Crystal record: RbKLu2S4 (C2/m)

RbKLu2S4 was modelled from RbKHo2S4 (C2/m; itself made from RbHoS2 by substitution) by replacing Ho by Lu.

How was it computed?
Structure relaxed by PBE in a DFT program. Also run on that structure: the hybrid HSE06 and r2SCAN. Relaxed separately: the machine-learned potential PET-OMat-S.

Computing times, on virtual CPUs of a shared Intel Xeon (Granite Rapids) server
Method | k-points | One run
PBE | 9×5×9 | 2.6 min on 2 CPUs
r2SCAN | 9×5×9 | 3.7 min on 1 CPU
HSE06 | 5×3×5 | 3 min on 4 CPUs
PET-OMat-S | n/a | under 1 s on 1 CPU
One run is the wall time to compute the 8-atom cell from scratch, at fixed geometry with those k-points, plus any analysis of its bands, orbitals and charges, which differs between methods.

The formation energy's elemental references include the S8 molecule.

Where are the atoms?
The crystal is monoclinic (C2/m). Its primitive cell in POSCAR format:
RbKLu2S4
1.0
0 3.988 0
-1.0376 0 6.8304
7.6029 -1.994 -0.0015
S K Rb Lu
4 1 1 2
Direct
0.1521 0.3876 0.3041
0.3455 0.1183 0.691
0.6545 0.8817 0.309
0.8479 0.6124 0.6959
0.5 0.5 0
0 0 0
0.7491 0.2505 0.4983
0.2509 0.7495 0.5017

K has 6 S at 3.24 to 3.26 Å; Rb has 6 S at 3.26 to 3.28 Å; Lu has 6 S at 2.71 to 2.73 Å.

What is known of its stability?
At 0 K, PET-OMat-S finds no imaginary vibration in a supercell of 32 atoms.

What does the calculation predict?
Property | Method and value
Band gap (eV) | PBE gives 2.34, HSE06 gives 3.35, r2SCAN gives 2.73
Formation energy (eV/atom) | PBE gives −1.841, PET-OMat-S gives −1.861
Volume per atom (Å³) | PBE gives 25.89, PET-OMat-S gives 25.80
Bulk modulus (GPa) | PET-OMat-S gives 45
Harmonic-mean hole mass (m_e) | PBE gives 0.51

In PBE the gap is indirect; the valence edge is mainly S p; the conduction edge is mainly Lu d.